Relaxed structures from a DFT study of Au on Hf's site in HfO2 (Pca21)

They can include metastable forms and reference structures, such as a clean host or a free molecule. Learned potentials proposed many of the starting structures, and made any amorphous part.

A periodic cell (AuHf31O64, charge -1), relaxed in r2SCAN:
96
Lattice="10.4923 0 0 5.2462 -10.0601 0 5.2462 0 -10.1175" pbc="T T T"
Hf 13.281 -6.174 -10.114
Hf 18.52 -6.215 -10.096
Au 10.758 -8.721 -9.947
O 19.766 -9.792 -8.954
O 14.528 -9.883 -8.892
O 14.497 -4.828 -8.851
O 11.905 -0.18 -8.894
O 6.63 -0.069 -8.921
O 11.862 -5.273 -8.821
O 17.126 -5.225 -8.838
O 9.245 -4.801 -8.849
O 16.426 -7.878 -8.308
O 8.581 -7.169 -8.264
O 13.77 -7.196 -8.294
O 11.196 -2.866 -8.334
O 5.95 -2.832 -8.315
O 8.542 -2.135 -8.301
O 13.813 -2.126 -8.297
Hf 18.18 -8.871 -7.628
Hf 15.555 -6.189 -7.577
Hf 7.692 -3.846 -7.591
Hf 12.933 -3.846 -7.578
Hf 10.321 -1.173 -7.623
Hf 5.075 -1.133 -7.643
Hf 12.969 -8.876 -7.514
O 11.154 -7.969 -7.49
Hf 10.287 -6.184 -7.474
O 14.374 -9.88 -6.356
O 9.104 -9.849 -6.396
O 6.528 -0.281 -6.36
O 11.724 -0.186 -6.388
O 6.436 -5.21 -6.321
O 11.713 -5.21 -6.278
O 9.06 -4.84 -6.309
O 14.318 -4.826 -6.321
O 7.187 -7.889 -5.797
O 15.062 -7.181 -5.784
O 7.179 -2.891 -5.759
O 12.409 -2.846 -5.791
O 4.557 -2.153 -5.817
O 9.803 -2.182 -5.816
O 9.78 -7.093 -5.562
O 12.596 -8.008 -5.497
Hf 10.717 -8.838 -5.164
Hf 15.921 -8.9 -5.096
Hf 5.413 -3.834 -5.059
Hf 8.058 -1.187 -5.073
Hf 13.309 -1.154 -5.106
Hf 8.007 -6.205 -5.005
Hf 13.317 -6.194 -4.999
Hf 10.665 -3.839 -5.014
O 9.281 -9.852 -3.866
O 14.538 -9.87 -3.856
O 11.901 -0.171 -3.897
O 6.649 -5.206 -3.772
O 11.92 -5.213 -3.77
O 14.551 -4.852 -3.787
O 9.281 -4.844 -3.778
O 6.643 -0.211 -3.83
O 5.949 -7.903 -3.279
O 5.953 -2.849 -3.255
O 3.332 -2.179 -3.3
O 8.596 -2.214 -3.306
O 11.155 -7.912 -3.223
O 8.512 -7.181 -3.156
O 13.836 -7.177 -3.18
O 11.205 -2.865 -3.229
Hf 7.67 -8.956 -2.559
Hf 12.932 -8.9 -2.578
Hf 5.075 -1.142 -2.586
Hf 5.098 -6.232 -2.513
Hf 10.3 -6.229 -2.528
Hf 7.702 -3.844 -2.53
Hf 12.95 -3.849 -2.508
Hf 10.322 -1.141 -2.504
O 14.169 -10.049 -1.434
O 1.425 -0.432 -1.437
O 9.123 -9.835 -1.3
O 11.687 -5.248 -1.259
O 3.836 -4.892 -1.264
O 9.073 -4.829 -1.257
O 6.404 -0.194 -1.291
O 6.46 -5.222 -1.246
O 4.518 -2.193 -0.766
O 7.132 -7.898 -0.714
O 12.413 -7.906 -0.711
O 4.54 -7.188 -0.676
O 9.755 -7.188 -0.685
O 1.956 -2.944 -0.666
O 7.152 -2.865 -0.727
O 9.802 -2.189 -0.713
Hf 2.805 -1.164 -0.065
Hf 8.027 -1.167 -0.052
Hf 10.657 -8.891 -0.03
Hf 5.391 -3.874 -0.003
Hf 10.67 -3.864 -0.004

A periodic cell (AuHf31O64, charge +1), relaxed in r2SCAN:
96
Lattice="10.4923 0 0 5.2462 -10.0601 0 5.2462 0 -10.1175" pbc="T T T"
Hf 15.906 -8.865 -10.105
Hf 18.531 -6.24 -10.073
Hf 13.322 -6.123 -10.088
Hf 8.094 -1.217 -10.114
Au 10.903 -8.808 -9.894
O 19.894 -9.851 -8.951
O 6.719 -0.126 -8.858
O 14.578 -9.872 -8.85
O 11.898 -5.214 -8.827
O 17.161 -5.208 -8.847
O 9.275 -4.792 -8.83
O 14.529 -4.807 -8.844
O 11.969 -0.142 -8.841
O 16.455 -7.851 -8.31
O 8.588 -7.167 -8.277
O 13.826 -7.175 -8.301
O 5.973 -2.824 -8.334
O 11.214 -2.83 -8.341
O 8.568 -2.134 -8.305
O 13.828 -2.12 -8.278
O 11.171 -7.881 -8.107
Hf 18.196 -8.836 -7.568
Hf 15.575 -6.179 -7.569
Hf 7.689 -3.839 -7.576
Hf 12.938 -3.819 -7.56
Hf 5.081 -1.185 -7.57
Hf 10.36 -1.163 -7.577
Hf 13.039 -8.848 -7.518
Hf 10.288 -6.108 -7.529
O 9.086 -9.86 -6.363
O 14.352 -9.866 -6.323
O 6.45 -5.203 -6.314
O 11.695 -5.176 -6.297
O 9.061 -4.822 -6.303
O 14.32 -4.824 -6.309
O 6.486 -0.182 -6.347
O 11.71 -0.17 -6.309
O 7.169 -7.877 -5.775
O 12.42 -7.867 -5.774
O 15.028 -7.207 -5.791
O 7.148 -2.846 -5.79
O 12.4 -2.828 -5.783
O 4.542 -2.157 -5.776
O 9.788 -2.171 -5.81
O 9.783 -7.177 -5.746
Hf 10.667 -8.875 -5.075
Hf 8.044 -1.174 -5.068
Hf 13.288 -1.159 -5.059
Hf 15.914 -8.879 -5.044
Hf 8.037 -6.199 -5.031
Hf 13.301 -6.182 -5.027
Hf 5.414 -3.843 -5.038
Hf 10.66 -3.82 -5.011
O 9.27 -9.851 -3.815
O 14.523 -9.869 -3.833
O 6.654 -5.217 -3.784
O 11.919 -5.213 -3.781
O 9.288 -4.859 -3.787
O 14.542 -4.849 -3.772
O 6.646 -0.199 -3.807
O 11.907 -0.211 -3.765
O 5.965 -7.884 -3.262
O 11.172 -7.882 -3.272
O 3.326 -2.182 -3.27
O 8.582 -2.216 -3.321
O 8.548 -7.192 -3.215
O 13.836 -7.212 -3.243
O 5.953 -2.857 -3.245
O 11.198 -2.864 -3.226
Hf 7.688 -8.893 -2.543
Hf 12.92 -8.893 -2.536
Hf 5.097 -6.232 -2.52
Hf 10.326 -6.205 -2.526
Hf 7.699 -3.857 -2.533
Hf 12.947 -3.863 -2.52
Hf 5.06 -1.17 -2.547
Hf 10.249 -1.163 -2.512
O 8.861 -0.003 -1.405
O 9.009 -9.91 -1.276
O 6.48 -5.235 -1.255
O 11.702 -5.217 -1.256
O 9.093 -4.823 -1.262
O 1.074 -0.063 -1.268
O 3.842 -4.938 -1.238
O 6.34 -0.173 -1.248
O 12.409 -7.88 -0.727
O 4.625 -7.273 -0.656
O 9.751 -7.205 -0.727
O 7.155 -2.865 -0.74
O 1.915 -2.831 -0.747
O 4.527 -2.22 -0.744
O 9.777 -2.199 -0.725
O 7.226 -7.892 -0.641
Hf 5.431 -3.877 -0.002
Hf 10.674 -3.846 -0.014
Hf 8.016 -1.184 -0.018

A periodic cell (AuHf31O64, charge -3), relaxed in r2SCAN:
96
Lattice="10.4923 0 0 5.2462 -10.0601 0 5.2462 0 -10.1175" pbc="T T T"
Hf 13.266 -6.199 -10.108
Hf 15.914 -3.877 -10.097
Hf 10.634 -3.83 -10.113
Hf 13.312 -1.143 -10.11
Au 11.136 -8.102 -9.637
O 14.501 -9.889 -8.881
O 9.274 -4.857 -8.863
O 14.525 -4.876 -8.851
O 11.841 -0.227 -8.89
O 19.658 -9.94 -8.819
O 17.139 -5.25 -8.847
O 11.897 -5.225 -8.815
O 6.718 -0.368 -8.716
O 16.427 -7.926 -8.294
O 8.56 -7.187 -8.276
O 13.773 -7.231 -8.283
O 5.932 -2.91 -8.274
O 11.208 -2.879 -8.292
O 8.61 -2.235 -8.314
O 13.838 -2.241 -8.305
Hf 18.221 -8.943 -7.652
O 11.053 -8.078 -7.569
Hf 15.569 -6.23 -7.596
Hf 7.682 -3.87 -7.599
Hf 12.951 -3.874 -7.573
Hf 10.305 -1.196 -7.625
Hf 5.078 -1.13 -7.638
Hf 12.921 -8.959 -7.545
Hf 10.275 -6.195 -7.5
O 14.347 -9.916 -6.356
O 11.736 -0.226 -6.388
O 9.104 -9.868 -6.315
O 6.44 -5.243 -6.318
O 11.702 -5.239 -6.284
O 9.069 -4.855 -6.323
O 14.332 -4.854 -6.327
O 6.48 -0.272 -6.246
O 7.202 -7.917 -5.812
O 15.051 -7.213 -5.81
O 7.188 -2.894 -5.766
O 12.424 -2.882 -5.757
O 4.547 -2.191 -5.787
O 9.807 -2.189 -5.786
O 12.53 -7.98 -5.592
O 9.801 -7.119 -5.627
Hf 10.703 -8.867 -5.091
Hf 15.933 -8.915 -5.123
Hf 5.428 -3.858 -5.058
Hf 13.316 -1.186 -5.08
Hf 8.025 -6.237 -5.023
Hf 13.308 -6.213 -5.036
Hf 10.668 -3.849 -5.011
Hf 8.054 -1.192 -5.034
O 11.898 -0.196 -3.888
O 9.307 -9.889 -3.824
O 14.561 -9.872 -3.841
O 6.696 -5.186 -3.782
O 11.925 -5.215 -3.777
O 14.555 -4.854 -3.799
O 9.297 -4.845 -3.779
O 6.686 -0.189 -3.763
O 5.963 -7.871 -3.394
O 8.599 -7.223 -3.274
O 13.82 -7.193 -3.275
O 5.949 -2.835 -3.26
O 3.327 -2.171 -3.253
O 8.591 -2.208 -3.279
O 11.184 -7.902 -3.213
O 11.192 -2.853 -3.223
Hf 7.672 -8.94 -2.591
Hf 12.971 -8.882 -2.513
Hf 5.087 -6.249 -2.522
Hf 10.305 -6.229 -2.522
Hf 7.695 -3.837 -2.508
Hf 12.939 -3.842 -2.507
Hf 5.087 -1.147 -2.526
Hf 10.335 -1.118 -2.462
O 14.189 -10.046 -1.396
O 1.375 -0.319 -1.378
O 9.1 -9.809 -1.284
O 11.699 -5.235 -1.265
O 3.824 -4.769 -1.265
O 9.056 -4.841 -1.261
O 6.408 -0.173 -1.265
O 6.408 -5.158 -1.249
O 7.236 -7.674 -1.086
O 4.388 -7.164 -0.904
O 12.384 -7.908 -0.697
O 9.807 -7.163 -0.669
O 1.925 -2.904 -0.668
O 7.146 -2.837 -0.719
O 9.803 -2.209 -0.702
O 4.526 -2.14 -0.723
Hf 10.64 -8.896 -0.015
Hf 13.318 -6.221 -0.025
Hf 2.739 -1.127 -0.029

A periodic cell (AuHf31O64, charge -2, atomic moments summing to 1 μB), relaxed in r2SCAN:
96
Lattice="10.4923 0 0 5.2462 -10.0601 0 5.2462 0 -10.1175" pbc="T T T"
Hf 15.919 -3.87 -10.107
Au 10.741 -8.693 -9.961
O 14.527 -9.888 -8.884
O 19.699 -9.885 -8.874
O 9.252 -4.82 -8.853
O 11.875 -0.209 -8.885
O 11.868 -5.285 -8.83
O 17.13 -5.237 -8.837
O 14.509 -4.849 -8.846
O 6.67 -0.185 -8.836
O 16.433 -7.902 -8.299
O 8.579 -7.185 -8.272
O 13.774 -7.225 -8.307
O 5.945 -2.863 -8.294
O 11.199 -2.886 -8.313
O 8.569 -2.172 -8.293
O 13.82 -2.188 -8.289
Hf 18.198 -8.907 -7.633
Hf 15.559 -6.21 -7.586
Hf 7.692 -3.86 -7.591
Hf 12.937 -3.874 -7.578
Hf 10.317 -1.186 -7.62
Hf 5.077 -1.139 -7.633
Hf 12.949 -8.915 -7.531
O 11.154 -7.986 -7.526
Hf 10.288 -6.208 -7.49
O 9.106 -9.858 -6.355
O 14.366 -9.895 -6.352
O 11.729 -0.202 -6.38
O 6.439 -5.224 -6.321
O 11.713 -5.229 -6.282
O 9.068 -4.847 -6.313
O 14.324 -4.844 -6.323
O 6.508 -0.279 -6.309
O 7.195 -7.899 -5.797
O 15.061 -7.193 -5.79
O 7.187 -2.893 -5.758
O 12.419 -2.863 -5.776
O 4.554 -2.167 -5.794
O 9.808 -2.184 -5.797
O 9.789 -7.106 -5.586
O 12.583 -8.007 -5.513
Hf 15.932 -8.903 -5.098
Hf 10.716 -8.85 -5.136
Hf 5.422 -3.843 -5.057
Hf 8.059 -1.189 -5.058
Hf 13.312 -1.164 -5.085
Hf 8.018 -6.215 -5.012
Hf 13.315 -6.207 -5.007
Hf 10.67 -3.848 -5.019
O 11.903 -0.169 -3.885
O 9.296 -9.862 -3.843
O 14.548 -9.866 -3.844
O 6.67 -5.193 -3.779
O 11.923 -5.212 -3.772
O 9.29 -4.838 -3.779
O 14.551 -4.848 -3.795
O 6.66 -0.208 -3.8
O 5.957 -7.88 -3.306
O 5.952 -2.845 -3.251
O 3.332 -2.171 -3.274
O 8.594 -2.205 -3.291
O 11.169 -7.909 -3.216
O 8.548 -7.185 -3.195
O 13.832 -7.177 -3.195
O 11.199 -2.858 -3.229
Hf 12.944 -8.898 -2.555
Hf 5.081 -1.141 -2.558
Hf 7.676 -8.928 -2.545
Hf 5.091 -6.223 -2.509
Hf 10.312 -6.224 -2.527
Hf 7.705 -3.842 -2.523
Hf 12.944 -3.84 -2.507
Hf 10.331 -1.134 -2.489
O 14.175 -10.051 -1.413
O 1.421 -0.414 -1.421
O 9.124 -9.828 -1.288
O 6.457 -5.194 -1.255
O 11.702 -5.238 -1.262
O 3.835 -4.809 -1.273
O 9.076 -4.834 -1.26
O 6.411 -0.186 -1.276
O 7.223 -7.835 -0.82
O 12.427 -7.912 -0.699
O 9.81 -7.168 -0.683
O 4.51 -7.088 -0.737
O 1.947 -2.929 -0.657
O 7.154 -2.861 -0.718
O 4.531 -2.169 -0.737
O 9.805 -2.198 -0.704
Hf 10.657 -8.89 -0.021
Hf 8.034 -6.196 -0.009
Hf 13.296 -6.204 0.001
Hf 5.39 -3.865 -0.003
Hf 2.788 -1.15 -0.04
Hf 8.038 -1.166 -0.019

A periodic cell (AuHf31O64, atomic moments summing to 0.9 μB), relaxed in r2SCAN:
96
Lattice="10.4923 0 0 5.2462 -10.0601 0 5.2462 0 -10.1175" pbc="T T T"
Hf 13.299 -6.166 -10.103
Hf 18.51 -6.223 -10.088
Au 10.773 -8.76 -9.915
O 14.534 -9.88 -8.868
O 19.789 -9.807 -8.921
O 11.919 -0.172 -8.872
O 6.641 -0.107 -8.893
O 11.871 -5.243 -8.834
O 17.132 -5.221 -8.837
O 9.249 -4.793 -8.844
O 14.502 -4.826 -8.847
O 16.438 -7.873 -8.311
O 8.579 -7.169 -8.271
O 13.808 -7.198 -8.305
O 11.195 -2.859 -8.333
O 5.943 -2.839 -8.309
O 8.537 -2.128 -8.294
O 13.812 -2.123 -8.287
O 11.198 -7.894 -7.888
Hf 18.175 -8.862 -7.596
Hf 15.561 -6.191 -7.572
Hf 7.68 -3.835 -7.582
Hf 12.932 -3.837 -7.575
Hf 5.071 -1.16 -7.6
Hf 10.33 -1.178 -7.601
Hf 13.014 -8.889 -7.536
Hf 10.268 -6.113 -7.518
O 9.091 -9.857 -6.364
O 11.71 -0.184 -6.358
O 14.359 -9.879 -6.33
O 6.441 -5.212 -6.315
O 11.695 -5.192 -6.297
O 9.055 -4.829 -6.304
O 14.312 -4.832 -6.317
O 6.491 -0.219 -6.347
O 7.169 -7.887 -5.784
O 15.036 -7.2 -5.783
O 7.161 -2.87 -5.767
O 12.404 -2.845 -5.784
O 4.547 -2.161 -5.791
O 9.795 -2.179 -5.803
O 12.462 -7.92 -5.702
O 9.789 -7.163 -5.693
Hf 10.678 -8.881 -5.082
Hf 15.915 -8.898 -5.069
Hf 8.053 -1.187 -5.058
Hf 13.292 -1.165 -5.08
Hf 8.03 -6.217 -5.021
Hf 13.299 -6.194 -5.024
Hf 5.412 -3.85 -5.048
Hf 10.661 -3.835 -5.008
O 11.9 -0.183 -3.855
O 9.275 -9.873 -3.826
O 14.535 -9.878 -3.832
O 6.653 -5.224 -3.781
O 11.919 -5.218 -3.779
O 9.287 -4.864 -3.783
O 14.544 -4.858 -3.783
O 6.652 -0.205 -3.811
O 5.954 -7.91 -3.251
O 3.328 -2.187 -3.273
O 8.593 -2.218 -3.296
O 11.176 -7.905 -3.248
O 8.539 -7.21 -3.195
O 13.833 -7.21 -3.228
O 5.954 -2.863 -3.248
O 11.205 -2.87 -3.22
Hf 5.074 -1.169 -2.555
Hf 7.674 -8.952 -2.536
Hf 12.943 -8.91 -2.542
Hf 5.094 -6.237 -2.521
Hf 10.309 -6.229 -2.525
Hf 7.704 -3.86 -2.531
Hf 12.949 -3.866 -2.508
Hf 10.316 -1.151 -2.497
O 14.195 -10.027 -1.387
O 1.362 -0.367 -1.373
O 9.109 -9.859 -1.278
O 6.465 -5.235 -1.255
O 11.689 -5.247 -1.258
O 3.836 -4.918 -1.256
O 9.079 -4.838 -1.259
O 6.406 -0.199 -1.273
O 4.52 -2.203 -0.752
O 7.143 -7.908 -0.672
O 12.406 -7.9 -0.719
O 4.553 -7.216 -0.658
O 9.751 -7.206 -0.706
O 1.95 -2.933 -0.675
O 7.155 -2.871 -0.729
O 9.793 -2.197 -0.707
Hf 2.802 -1.182 -0.051
Hf 10.66 -8.895 -0.014
Hf 5.407 -3.876 -0.01
Hf 10.667 -3.865 -0.004
Hf 8.027 -1.174 -0.035

A periodic cell (AuHf31O64, charge -3), relaxed in r2SCAN:
96
Lattice="10.4923 0 0 5.2462 -10.0601 0 5.2462 0 -10.1175" pbc="T T T"
Hf 15.909 -3.868 -10.101
Hf 13.302 -1.137 -10.112
Au 10.84 -7.993 -9.622
O 14.502 -9.881 -8.878
O 17.134 -5.236 -8.858
O 14.525 -4.867 -8.854
O 9.266 -4.843 -8.875
O 11.833 -0.221 -8.887
O 19.636 -9.925 -8.813
O 11.899 -5.205 -8.827
O 6.709 -0.296 -8.741
O 16.408 -7.924 -8.286
O 13.754 -7.232 -8.307
O 5.935 -2.883 -8.284
O 11.202 -2.87 -8.3
O 8.598 -2.21 -8.305
O 13.839 -2.227 -8.312
O 8.502 -7.148 -8.221
Hf 18.201 -8.929 -7.641
O 11.114 -8.037 -7.572
Hf 15.562 -6.219 -7.604
Hf 7.679 -3.856 -7.603
Hf 12.951 -3.859 -7.582
Hf 10.308 -1.186 -7.624
Hf 5.078 -1.105 -7.646
Hf 12.942 -8.955 -7.546
Hf 10.273 -6.183 -7.506
O 11.732 -0.21 -6.383
O 14.351 -9.901 -6.346
O 9.109 -9.845 -6.317
O 6.436 -5.226 -6.334
O 11.701 -5.223 -6.293
O 9.07 -4.834 -6.326
O 14.328 -4.842 -6.338
O 6.482 -0.261 -6.253
O 7.197 -7.906 -5.797
O 15.048 -7.197 -5.813
O 7.19 -2.88 -5.769
O 12.424 -2.864 -5.76
O 4.546 -2.171 -5.798
O 9.809 -2.172 -5.782
O 12.534 -7.975 -5.584
O 9.81 -7.109 -5.628
Hf 10.708 -8.859 -5.083
Hf 15.937 -8.898 -5.109
Hf 13.297 -6.199 -5.051
Hf 5.428 -3.835 -5.076
Hf 13.317 -1.164 -5.075
Hf 8.031 -6.225 -5.032
Hf 10.668 -3.834 -5.016
Hf 8.056 -1.178 -5.031
O 11.899 -0.178 -3.883
O 9.315 -9.877 -3.82
O 14.564 -9.854 -3.832
O 6.689 -5.175 -3.799
O 11.921 -5.2 -3.781
O 9.293 -4.829 -3.785
O 14.545 -4.826 -3.817
O 6.695 -0.174 -3.76
O 5.97 -7.851 -3.372
O 8.601 -7.203 -3.276
O 13.815 -7.171 -3.299
O 5.95 -2.826 -3.266
O 3.329 -2.158 -3.256
O 8.593 -2.198 -3.281
O 11.19 -7.892 -3.201
O 11.194 -2.845 -3.221
Hf 7.678 -8.915 -2.564
Hf 5.08 -6.211 -2.57
Hf 12.986 -8.861 -2.506
Hf 10.307 -6.216 -2.525
Hf 7.699 -3.831 -2.519
Hf 12.939 -3.825 -2.509
Hf 5.091 -1.135 -2.523
Hf 10.34 -1.105 -2.46
O 14.192 -10.04 -1.39
O 1.38 -0.326 -1.38
O 9.115 -9.815 -1.282
O 6.411 -5.18 -1.263
O 11.713 -5.228 -1.268
O 3.833 -4.777 -1.275
O 9.058 -4.833 -1.268
O 6.416 -0.164 -1.262
O 7.315 -7.739 -1.004
O 4.356 -7.195 -0.989
O 12.397 -7.904 -0.673
O 9.837 -7.14 -0.672
O 1.93 -2.9 -0.665
O 7.146 -2.84 -0.728
O 9.802 -2.199 -0.702
O 4.525 -2.141 -0.724
Hf 10.637 -8.885 -0.016
Hf 8.009 -6.206 -0.005
Hf 13.306 -6.202 -0.023
Hf 5.395 -3.829 -0.005
Hf 2.736 -1.112 -0.028

A periodic cell (AuHf63O128, charge -1), relaxed in r2SCAN:
192
Lattice="0 10.0601 10.1175 0 10.0601 -10.1175 -10.4923 10.0601 0" pbc="T T T"
O -1.216 10.329 -8.95
O -3.848 14.893 -8.856
O -6.461 15.287 -8.858
O -1.907 12.943 -8.26
O -7.19 17.973 -8.295
Hf -0.168 8.928 -7.636
Hf -2.803 11.245 -7.613
Hf -5.429 13.922 -7.589
Hf -8.044 16.272 -7.586
O -1.391 10.262 -6.386
O -4.051 14.904 -6.326
O -6.672 15.263 -6.33
O -9.214 19.839 -6.349
O -0.695 7.897 -5.808
O -3.318 12.227 -5.777
O -5.949 12.913 -5.778
O -8.558 17.225 -5.752
O -3.335 17.261 -5.793
O -5.954 17.937 -5.792
O -0.713 13.016 -5.572
O -8.392 22.173 -5.495
Hf -10.267 21.337 -5.151
Hf -2.425 8.905 -5.088
Hf -5.07 11.23 -5.07
Hf -7.702 13.901 -5.05
Hf -10.324 16.271 -5.065
Hf -5.08 16.265 -5.057
Hf -7.698 18.935 -5.064
Hf -2.482 13.922 -5.021
O -1.201 10.273 -3.856
O -1.195 5.207 -3.797
O -3.829 9.867 -3.818
O -6.456 10.231 -3.815
O -9.081 14.888 -3.794
O -3.852 14.912 -3.784
O -6.461 15.268 -3.799
O -1.215 15.281 -3.783
O -9.097 19.912 -3.817
O -3.828 19.922 -3.81
O -6.457 20.305 -3.804
O -9.065 24.964 -3.772
O -1.912 7.889 -3.281
O -4.551 12.223 -3.257
O -9.793 17.256 -3.251
O -4.548 17.267 -3.256
O -1.902 17.904 -3.31
O -7.172 12.897 -3.238
O -1.97 12.95 -3.178
O -7.176 17.939 -3.247
O -9.818 22.269 -3.215
O -7.155 23.01 -3.177
Hf -5.402 8.886 -2.551
Hf -0.172 8.907 -2.571
Hf -8.06 21.296 -2.565
Hf -0.156 3.82 -2.54
Hf -2.776 6.199 -2.532
Hf -8.065 11.159 -2.547
Hf -2.792 11.228 -2.542
Hf -5.439 13.902 -2.528
Hf -0.182 13.902 -2.529
Hf -8.055 16.259 -2.532
Hf -2.792 16.266 -2.535
Hf -5.432 18.947 -2.534
O -1.567 20.123 -1.419
O -1.412 5.169 -1.27
O -4.013 9.854 -1.284
O -1.406 10.24 -1.301
O -6.586 10.285 -1.283
O -9.281 14.888 -1.261
O -4.052 14.889 -1.263
O -6.667 15.278 -1.272
O -1.424 15.274 -1.261
O -9.29 19.92 -1.289
O -4.109 19.945 -1.273
O -6.694 20.305 -1.28
O -9.291 24.937 -1.263
O -0.71 2.854 -0.707
O -3.324 7.193 -0.729
O -5.949 7.886 -0.749
O -0.712 7.863 -0.745
O -8.595 12.212 -0.715
O -3.339 12.224 -0.721
O -5.981 12.918 -0.704
O -0.71 12.916 -0.705
O -8.581 17.243 -0.714
O -3.339 17.261 -0.743
O -5.961 17.938 -0.724
O -0.69 17.923 -0.713
O -8.568 22.282 -0.718
O -3.322 22.279 -0.714
O -5.939 22.989 -0.702
O -8.527 27.244 -0.66
Hf -7.678 8.897 -0.051
Hf -2.449 3.84 0.026
Hf -5.074 6.197 -0.01
Hf -2.443 8.882 -0.02
Hf -5.071 11.221 -0.012
Hf -7.698 13.935 0.006
Hf -2.457 13.913 -0.004
Hf -10.34 16.242 0.002
Hf -5.074 16.258 -0.008
Hf -7.704 18.934 -0.014
Hf -2.464 18.949 -0.036
Hf -10.312 21.291 -0.021
Hf -5.09 21.294 -0.005
Hf -7.701 23.975 -0.008
Hf -10.308 26.317 0.003
Au -10.225 11.402 0.176
O -3.83 9.872 1.243
O -9.107 9.988 1.203
O -6.454 10.236 1.249
O -1.207 10.242 1.229
O -9.08 19.924 1.234
O -3.83 19.933 1.247
O -6.457 20.295 1.249
O -1.238 5.239 1.264
O -9.116 14.834 1.29
O -3.831 14.909 1.26
O -6.472 15.269 1.252
O -1.21 15.288 1.268
O -9.078 24.956 1.274
O -4.548 7.202 1.79
O -1.925 7.889 1.796
O -4.557 12.232 1.812
O -7.205 12.918 1.824
O -1.925 12.918 1.807
O -9.787 17.24 1.8
O -4.533 17.264 1.794
O -7.168 17.932 1.813
O -1.91 17.995 1.81
O -9.791 22.284 1.799
O -4.54 22.297 1.81
O -7.162 22.974 1.799
O -9.783 27.348 1.812
Hf -2.801 6.202 2.523
Hf -5.419 8.884 2.518
Hf -0.174 8.877 2.504
Hf -2.798 11.229 2.517
Hf -5.417 13.919 2.535
Hf -0.172 13.913 2.526
Hf -8.054 16.247 2.539
Hf -2.783 16.282 2.523
Hf -5.416 18.943 2.516
Hf -8.044 21.287 2.51
Hf -0.201 3.865 2.643
Hf -8.007 11.245 2.614
O -9.818 12.153 2.611
O -9.279 19.925 3.742
O -1.429 5.225 3.806
O -4.028 9.869 3.775
O -6.618 10.24 3.796
O -1.406 10.239 3.751
O -9.267 14.896 3.841
O -4.03 14.911 3.78
O -6.649 15.282 3.788
O -1.419 15.281 3.79
O -4.027 19.936 3.772
O -6.655 20.306 3.773
O -9.298 24.96 3.792
O -0.694 7.878 4.31
O -3.315 12.225 4.332
O -5.918 12.929 4.336
O -0.702 12.918 4.328
O -8.572 17.259 4.331
O -3.319 17.273 4.324
O -5.934 17.946 4.325
O -8.569 22.291 4.31
Hf -2.435 8.876 5.048
Hf -7.687 18.939 5.037
Hf -10.317 21.276 5.023
Hf -5.061 11.226 5.054
Hf -7.665 13.923 5.112
Hf -2.44 13.91 5.057
Hf -10.319 16.276 5.098
Hf -5.058 16.267 5.055
O -9.078 19.948 6.232
O -1.197 10.246 6.265
O -3.811 14.906 6.315
O -6.429 15.271 6.319
O -7.148 17.932 6.844
O -9.777 22.271 6.846
O -4.549 12.232 6.856
O -1.909 12.907 6.859
O -9.778 17.26 6.882
O -4.523 17.257 6.863
Hf -0.17 8.91 7.619
Hf -2.795 11.217 7.578
Hf -5.4 13.912 7.6
Hf -8.038 16.272 7.612
O -9.057 19.686 8.687
O -6.645 15.272 8.848
O -4.026 14.901 8.851
